Relaxed structures: In4AlSb5

Shear strain was applied to In4AlSb5 between [100] and [001]. The strain is the decrease of the right angle between them, in hundredths of a radian. Indices refer to the conventional cell of the ordered crystal (Imm2). On the cubic axes of the simpler crystal in which Al and In aren't told apart, [001] is of the type <100> and [100] is of the type <110>. Only the atoms relaxed in the strained cells.

In4AlSb5 (Imm2), +1.12% shear strain between [100] and [001], relaxed in PBEsol (VASP):
{"group": "Cm", "cell": {"a": 7.849, "b": 22.798, "c": 4.572, "beta": 124.98}, "sites": [["Al", "2a", 0.0007, 0, 0.9999], ["In", "4b", 0.0006, 0.4028, 0.9993], ["In", "4b", 0.4987, 0.3023, 0.9971], ["Sb", "2a", 0.2739, 0.5, 0.2752], ["Sb", "4b", 0.2441, 0.0951, 0.2456], ["Sb", "4b", 0.2442, 0.3001, 0.2455]]}

In4AlSb5 (Imm2), +2.25% shear strain between [100] and [001], relaxed in PBEsol (VASP):
{"group": "Cm", "cell": {"a": 7.807, "b": 22.798, "c": 4.572, "beta": 124.55}, "sites": [["Al", "2a", 0.0008, 0, 0.9996], ["In", "4b", 0.0007, 0.4028, 0.9979], ["In", "4b", 0.4987, 0.3023, 0.9954], ["Sb", "2a", 0.2739, 0.5, 0.2768], ["Sb", "4b", 0.2441, 0.0951, 0.2469], ["Sb", "4b", 0.2442, 0.3001, 0.2466]]}

In4AlSb5 (Imm2), +3.38% shear strain between [100] and [001], relaxed in PBEsol (VASP):
{"group": "Cm", "cell": {"a": 7.765, "b": 22.798, "c": 4.572, "beta": 124.12}, "sites": [["Al", "2a", 0.0008, 0, 0.9992], ["In", "4b", 0.0007, 0.4028, 0.9966], ["In", "4b", 0.4988, 0.3023, 0.9938], ["Sb", "2a", 0.2738, 0.5, 0.2783], ["Sb", "4b", 0.244, 0.0951, 0.2481], ["Sb", "4b", 0.2441, 0.3001, 0.2477]]}
